Relaxed structures: PbF3

The outermost plane of F on both faces of a (001) film of PbF3 was replaced by Cl or Br. The film has 16 atoms in its cell. They relaxed, at the in-plane lattice that an earlier step gave it.

A (001) film of PbF3, about 9 Å thick, relaxed in PBEsol (VASP):
16
Lattice="6.3473 0 0 0 6.3473 0 0 0 21.6692" pbc="T T F"
F 3.174 3.174 6.631
Pb 3.174 3.174 8.646
Pb 0 0 8.654
F 1.683 1.683 8.771
F 4.664 1.683 8.771
F 1.683 4.664 8.771
F 4.664 4.664 8.771
F 3.174 3.174 10.771
F 0 0 10.898
F 1.49 1.49 12.898
F 4.857 1.49 12.898
F 1.49 4.857 12.898
F 4.857 4.857 12.898
Pb 0 0 13.023
Pb 3.174 3.174 13.015
F 0 0 15.038

A (001) film of PbF3, about 9 Å thick, relaxed in r2SCAN (GPAW):
16
Lattice="6.3473 0 0 0 6.3473 0 0 0 21.6692" pbc="T T F"
F 3.174 3.174 6.749
Pb 0 0 8.581
Pb 3.174 3.174 8.748
F 1.692 1.692 8.849
F 4.655 1.692 8.849
F 1.692 4.655 8.849
F 4.655 4.655 8.849
F 0 0 10.813
F 3.174 3.174 10.857
F 1.482 1.482 12.82
F 4.866 1.482 12.82
F 1.482 4.866 12.82
F 4.866 4.866 12.82
Pb 0 0 12.921
Pb 3.174 3.174 13.088
F 0 0 14.921

A (001) film of PbF3, about 9 Å thick, with Cl for the outermost F, relaxed in PBEsol (VASP):
16
Lattice="6.3473 0 0 0 6.3473 0 0 0 21.3963" pbc="T T F"
Cl 3.174 3.174 5.99
Pb 3.174 3.174 8.39
Pb 0 0 8.631
F 1.681 1.681 8.587
F 4.667 1.681 8.587
F 1.681 4.667 8.587
F 4.667 4.667 8.587
F 3.174 3.174 10.518
F 0 0 10.879
F 1.493 1.493 12.809
F 4.854 1.493 12.809
Pb 3.174 3.174 12.765
F 1.493 4.854 12.809
F 4.854 4.854 12.809
Pb 0 0 13.006
Cl 0 0 15.407

A (001) film of PbF3, about 9 Å thick, with Cl for the outermost F, relaxed in r2SCAN (GPAW):
16
Lattice="6.3473 0 0 0 6.3473 0 0 0 21.3963" pbc="T T F"
Cl 3.174 3.174 6.023
Pb 3.174 3.174 8.427
Pb 0 0 8.585
F 1.692 1.692 8.597
F 4.655 1.692 8.597
F 1.692 4.655 8.597
F 4.655 4.655 8.597
F 3.174 3.174 10.552
F 0 0 10.845
F 1.482 1.482 12.8
F 4.866 1.482 12.8
Pb 3.174 3.174 12.812
F 1.482 4.866 12.8
F 4.866 4.866 12.8
Pb 0 0 12.97
Cl 0 0 15.373

A (001) film of PbF3, about 9 Å thick, with Br for the outermost F, relaxed in PBEsol (VASP) (doubtful):
16
Lattice="6.3473 0 0 0 6.3473 0 0 0 21.3963" pbc="T T F"
Br 3.174 3.174 5.769
Pb 3.174 3.174 8.313
F 1.676 1.676 8.526
F 4.671 1.676 8.526
F 1.676 4.671 8.526
F 4.671 4.671 8.526
Pb 0 0 8.694
F 3.174 3.174 10.443
F 0 0 10.954
Pb 3.174 3.174 12.703
F 1.497 1.497 12.871
F 4.85 1.497 12.871
F 1.497 4.85 12.871
F 4.85 4.85 12.871
Pb 0 0 13.083
Br 0 0 15.628

A (001) film of PbF3, about 9 Å thick, with Br for the outermost F, relaxed in r2SCAN (GPAW):
16
Lattice="6.3473 0 0 0 6.3473 0 0 0 21.3963" pbc="T T F"
Br 3.174 3.174 5.987
Pb 0 0 8.524
Pb 3.174 3.174 8.541
F 1.689 1.689 8.731
F 4.659 1.689 8.731
F 1.689 4.659 8.731
F 4.659 4.659 8.731
F 3.174 3.174 10.649
F 0 0 10.748
F 1.485 1.485 12.666
F 4.862 1.485 12.666
F 1.485 4.862 12.666
F 4.862 4.862 12.666
Pb 0 0 12.855
Pb 3.174 3.174 12.873
Br 0 0 15.409
